Trigonal Rb4AlIn3Bi4H4 from first principles

Rb4AlIn3Bi4H4 was derived from RbGaBiH (P3m1) by replacing Ga by In, then replacing 25% of the In by Al in an ordered pattern.

How was it computed?
HSE06: hybrid DFT (VASP), gave the structure
r2SCAN: meta-GGA DFT (VASP), relaxed for itself
MACE-MPA-0: machine-learned potential, relaxed for itself

Computing times, on virtual CPUs of a shared Intel Xeon server
Method | k-points | One run
HSE06 (VASP) | 3×2×2 | 6 min on 16 CPUs
r2SCAN (VASP) | 4×3×3 | 3.8 min on 4 CPUs
LAK (VASP) | 4×3×3 | 18 min on 1 CPU
mTASK (VASP) | 4×3×3 | 34 min on 2 CPUs
PBEsol0 (VASP) | 2×2×2 | 2.6 min on 16 CPUs
MACE-MPA-0 | n/a | under 1 s on 1 CPU
One run is the wall time to compute the 16-atom cell from scratch, at fixed geometry with those k-points, plus any analysis of its bands, orbitals and charges, which differs between methods. Semilocal runs correct the energies, forces and stresses of HSE06 (VASP) for a coarse k-mesh, and a single run's time leaves them out.

Spin-orbit coupling is left out of the properties listed below, though the crystal holds Bi. The HSE06 k-mesh is coarse, which can put its gap about 0.05 eV off.

Where are the atoms?
The crystal is trigonal, P3m1 (No. 156), with a = 9.348 Å, c = 6.496 Å. Its sites are H 1a (0, 0, 0.145), 3d (0.0032, 0.5016, 0.124); Al 1a (0, 0, 0.399); In 3d (0.0014, 0.5007, 0.406); Rb 3d (0.3310, 0.1655, 0.995), 1b (1/3, 2/3, 0.964); Bi 3d (0.1594, 0.3187, 0.560), 1c (2/3, 1/3, 0.569). Rb has 3 H at 2.85 to 2.87 Å.

What does the calculation predict?
Property | HSE06 | r2SCAN | MACE-MPA-0
Band gap (eV) | 0.55 | 0.34 | n/a
Formation energy (eV/atom) | −0.295 | −0.345 | −0.237
Volume per atom (Å³) | 30.72 | 30.42 | 31.28
Bulk modulus (GPa) | n/a | n/a | 20
Harmonic-mean electron mass (m_e) | n/a | 0.033 | n/a
Harmonic-mean hole mass (m_e) | n/a | 0.07 | n/a

In HSE06 the gap is direct in this ordered cell. The hybrid PBEsol0 in the program VASP disagrees on the band gap, giving 1.03 eV. mTASK in the program VASP disagrees on the band gap, giving 0.94 eV. G0W0@r2SCAN in the program VASP has no result, as it failed a test of convergence.

What is known of its stability?
At 0 K, MACE-MPA-0 finds no imaginary vibration in a supercell of 32 atoms.